Relaxed structures: CrIr2Rh

One point defect at a time was put into CrIr2Rh: Cr vacancy (site 1 of 2); H interstitial. The perfect cell has 32 atoms. Its lattice was held, and the atoms relaxed.

CrIr2Rh (Amm2), spin-polarized, relaxed in r2SCAN:
{"group": "Amm2", "cell": {"a": 4.308, "b": 5.408, "c": 9.384}, "sites": [["Cr", "2a", 0, 0, 0.9996], ["Cr", "2b", 0.5, 0, 0.3344], ["Ir", "2a", 0, 0, 0.4992], ["Ir", "2b", 0.5, 0, 0.8344], ["Ir", "4e", 0.5, 0.2481, 0.0835], ["Rh", "4d", 0, 0.248, 0.251]]}

CrIr2Rh (Amm2), spin-polarized, relaxed in PBEsol:
{"group": "Amm2", "cell": {"a": 4.248, "b": 5.351, "c": 9.294}, "sites": [["Cr", "2a", 0, 0, 0.9995], ["Cr", "2b", 0.5, 0, 0.3341], ["Ir", "2a", 0, 0, 0.4975], ["Ir", "2b", 0.5, 0, 0.836], ["Ir", "4e", 0.5, 0.2465, 0.0835], ["Rh", "4d", 0, 0.2462, 0.2513]]}

A neutral Cr vacancy (site 1 of 2) in CrIr2Rh (Amm2), 32-atom cell, spin-polarized, relaxed in r2SCAN:
{"group": "Cmm2", "cell": {"a": 8.616, "b": 10.817, "c": 9.384}, "sites": [["Cr", "2b", 0, 0.5, 0.0001], ["Cr", "4c", 0.25, 0.25, 0.8358], ["Cr", "4d", 0.2492, 0, 0.333], ["Cr", "4e", 0, 0.2494, 0.4998], ["Ir", "2a", 0, 0, 0.499], ["Ir", "2b", 0, 0.5, 0.4991], ["Ir", "4c", 0.25, 0.25, 0.3335], ["Ir", "4d", 0.2494, 0, 0.8376], ["Ir", "4e", 0, 0.2505, 0.9999], ["Ir", "8f", 0.249, 0.1218, 0.0812], ["Ir", "8f", 0.2494, 0.1258, 0.5835], ["Rh", "4e", 0, 0.1237, 0.2492], ["Rh", "4e", 0, 0.1256, 0.754], ["Rh", "4e", 0, 0.3742, 0.7506], ["Rh", "4e", 0, 0.3759, 0.2513]]}

A neutral Cr vacancy (site 1 of 2) in CrIr2Rh (Amm2), 32-atom cell, spin-polarized, relaxed in PBEsol:
{"group": "Cmm2", "cell": {"a": 8.496, "b": 10.702, "c": 9.294}, "sites": [["Cr", "2b", 0, 0.5, 0.0002], ["Cr", "4c", 0.25, 0.25, 0.8364], ["Cr", "4d", 0.2489, 0, 0.332], ["Cr", "4e", 0, 0.2477, 0.4995], ["Ir", "2a", 0, 0, 0.4979], ["Ir", "2b", 0, 0.5, 0.4967], ["Ir", "4c", 0.25, 0.25, 0.3352], ["Ir", "4d", 0.2473, 0.5, 0.8368], ["Ir", "4e", 0, 0.2493, 0.9978], ["Ir", "8f", 0.2479, 0.3774, 0.0828], ["Ir", "8f", 0.2497, 0.3733, 0.5834], ["Rh", "4e", 0, 0.123, 0.2504], ["Rh", "4e", 0, 0.1267, 0.7525], ["Rh", "4e", 0, 0.3733, 0.7508], ["Rh", "4e", 0, 0.3765, 0.2519]]}

A neutral H interstitial in CrIr2Rh (Amm2), 32-atom cell, spin-polarized, relaxed in r2SCAN:
33
Lattice="-4.3082 5.4083 0 4.3082 5.4083 0 0 0 -9.384" pbc="T T T"
Ir -0.036 2.704 -9.339
Cr -0.033 5.409 -9.333
Cr 4.275 5.407 -9.333
Ir -0.026 8.112 -9.336
Cr 2.153 2.704 -7.835
Ir -2.187 5.403 -7.788
Ir 2.121 5.413 -7.788
Cr 2.114 8.112 -7.782
Rh -0.048 1.339 -7.016
Rh -0.048 4.069 -7.016
Rh -0.03 6.77 -7.003
Rh -0.03 9.455 -7.003
H 1.02 2.704 -6.227
Ir -2.19 4.047 -5.425
Ir 2.143 4.072 -5.408
Ir -2.165 6.745 -5.408
Ir 2.118 6.769 -5.425
Cr -0.065 2.704 -4.592
Ir -0.031 5.412 -4.629
Ir 4.278 5.405 -4.629
Cr -0.025 8.112 -4.638
Ir 2.126 2.704 -3.082
Cr -2.185 5.407 -3.091
Cr 2.123 5.41 -3.091
Ir 2.117 8.112 -3.084
Rh -0.031 1.341 -2.305
Rh -0.031 4.067 -2.305
Rh -0.033 6.746 -2.302
Rh -0.033 9.479 -2.302
Ir -2.185 4.07 -0.741
Ir 2.122 4.066 -0.736
Ir 2.123 6.747 -0.741
Ir -2.186 6.75 -0.736

A neutral H interstitial in CrIr2Rh (Amm2), 32-atom cell, spin-polarized, relaxed in PBEsol:
33
Lattice="-4.2481 5.3512 0 4.2481 5.3512 0 0 0 -9.2944" pbc="T T T"
Ir -0.036 2.676 -9.238
Cr -0.032 5.352 -9.243
Cr 4.216 5.35 -9.243
Ir -0.028 8.027 -9.232
Cr 2.117 2.676 -7.749
Ir -2.158 5.349 -7.729
Ir 2.091 5.353 -7.729
Cr 2.085 8.027 -7.709
Rh -0.05 1.332 -6.949
Rh -0.05 4.019 -6.949
Rh -0.029 6.708 -6.938
Rh -0.029 9.346 -6.938
H 0.989 2.676 -6.17
Ir -2.158 3.997 -5.372
Ir 2.116 4.021 -5.357
Ir -2.133 6.682 -5.357
Ir 2.09 6.705 -5.372
Cr -0.057 2.676 -4.555
Ir -0.028 5.352 -4.57
Ir 4.22 5.35 -4.57
Cr -0.023 8.027 -4.588
Ir 2.097 2.676 -3.065
Cr -2.154 5.35 -3.056
Cr 2.095 5.352 -3.056
Ir 2.09 8.027 -3.07
Rh -0.031 1.319 -2.286
Rh -0.031 4.032 -2.286
Rh -0.031 6.668 -2.285
Rh -0.031 9.386 -2.285
Ir -2.155 4.033 -0.73
Ir 2.092 4.031 -0.729
Ir -2.156 6.671 -0.729
Ir 2.093 6.669 -0.73
